Crystal record: MgBeGe2Sb4 (I-4)

This crystal was built from MgBeSn2P4 (I-4) by replacing Sn by Ge, then replacing P by Sb.

Method
Structure relaxed by r2SCAN in our DFT code. Also run on that structure: the hybrid HSE06 (our DFT code). Relaxed separately: PBEsol (our DFT code) and the machine-learned potential MACE-MPA-0.

Computing times, on virtual CPUs of a shared Intel Xeon server
Method | k-points | One run
r2SCAN (our DFT code) | 7×7×7 | 2.3 min on 2 CPUs
PBEsol (our DFT code) | 7×7×7 | 2.9 min on 1 CPU
revTPSS (VASP) | 7×7×7 | not given
SCAN0 (VASP) | 4×4×4 | not given
HSE06 (our DFT code) | 3×3×3 | 2.6 min on 1 CPU
MACE-MPA-0 | n/a | under 1 s on 1 CPU
One run is the wall time to compute the 8-atom cell from scratch, at fixed geometry with those k-points, plus any analysis of its bands, orbitals and charges, which differs between methods. Semilocal runs correct the energies, forces and stresses of HSE06 (our DFT code) for a coarse k-mesh, and a single run's time leaves them out.

Spin-orbit coupling is left out of the properties listed below, though the crystal holds Sb. The HSE06 k-mesh is coarse, which can put its gap about 0.05 eV off.

Structure
The crystal is tetragonal, I-4 (No. 82), with a = 6.102 Å, c = 12.186 Å. Its sites are Be 2d (1/2, 0, 1/4); Mg 2a (0, 0, 0); Sb 8g (0.256, 0.229, 0.3668); Ge 2b (0, 0, 1/2), 2c (0, 1/2, 1/4). Mg has 4 Sb at 2.76 Å; Be has 4 Sb at 2.49 Å; Ge has 4 Sb at 2.65 to 2.68 Å.

Properties
Band gap (eV): r2SCAN gives 0.31, HSE06 gives 0.62, PBEsol gives 0.03
Formation energy (eV/atom): r2SCAN gives −0.033, PBEsol gives 0.047, MACE-MPA-0 gives 0.026
Volume per atom (Å³): r2SCAN gives 28.36, PBEsol gives 27.94, MACE-MPA-0 gives 28.89
Bulk modulus (GPa): PBEsol gives 50, MACE-MPA-0 gives 52
Harmonic-mean electron mass (m_e): r2SCAN gives 0.177, HSE06 gives 0.179
Harmonic-mean hole mass (m_e): r2SCAN gives 0.13, HSE06 gives 0.15
Shear modulus (GPa): PBEsol gives 24, MACE-MPA-0 gives 15

In r2SCAN the gap is indirect; the valence edge is mainly Sb p; the conduction edge is mainly Sb p and Ge s. SCAN0 typically makes a semiconductor's gap 0.7 eV too wide. The hybrid SCAN0 in the program VASP disagrees on the band gap, giving 1.18 eV.

Stability
At 0 K, PBEsol finds no imaginary vibration at the zone centre.